Crystal record: LiHgSBr (P3m1)

This crystal was derived from LiCdSBr (P3m1) by replacing Cd by Hg.

We optimised the atoms and lattice with plane-wave r2SCAN in VASP, keeping the symmetry. We then ran the hybrid HSE06 (Quantum ESPRESSO) on the result. For comparison we relaxed it with PBEsol (VASP) and the machine-learned potential PET-OMat-S.

Computing times, on virtual CPUs of a shared Intel Xeon server
Method | k-points | One run
r2SCAN (VASP) | 9×9×5 | not given
PBEsol (VASP) | 9×9×5 | not given
MS2 (GPAW) | 9×9×5 | 2.8 min on 2 CPUs
v2-sregTM (VASP) | 9×9×5 | not given
HSE06 (Quantum ESPRESSO) | 5×5×3 | not given
MN12-SX (VASP) | 5×5×3 | not given
PET-OMat-S | n/a | under 1 s on 1 CPU
One run is the wall time to compute the 4-atom cell from scratch, at fixed geometry with those k-points, plus any analysis of its bands, orbitals and charges, which differs between methods.

Spin-orbit coupling is left out of the properties listed below, though the crystal holds Hg. The formation energy's elemental references include the Br2 molecule and the S8 molecule.

Band gap (eV): r2SCAN gives 0.73, HSE06 gives 1.19, PBEsol gives 0.43
Formation energy (eV/atom): r2SCAN gives −0.991, PBEsol gives −0.879, PET-OMat-S gives −0.872
Volume per atom (Å³): r2SCAN gives 26.06, PBEsol gives 25.43, PET-OMat-S gives 26.85
Bulk modulus (GPa): PBEsol gives 36, PET-OMat-S gives 31
Harmonic-mean electron mass (m_e): r2SCAN gives 0.101, PBEsol gives 0.071
Harmonic-mean hole mass (m_e): PBEsol gives 0.15
Shear modulus (GPa): PBEsol gives 10, PET-OMat-S gives 10
Debye temperature from elasticity (K): PBEsol gives 161, PET-OMat-S gives 160

In r2SCAN the gap is direct; the valence edge is mainly S p and Hg d; the conduction edge is mainly Hg s and S s.

At 0 K, PBEsol finds no imaginary vibration at the zone centre.

The crystal is trigonal (P3m1). Its primitive cell in POSCAR format:
LiHgSBr
1.0
4.227 0 0
-2.1135 3.6607 0
0 0 6.7356
Li S Br Hg
1 1 1 1
Direct
0 0 0.9945
0 0 0.3623
0.3333 0.6667 0.8852
0.3333 0.6667 0.4429

Li has 3 Br at 2.55 and 1 S at 2.48 Å; Hg has 1 Br at 2.98 and 3 S at 2.50 Å.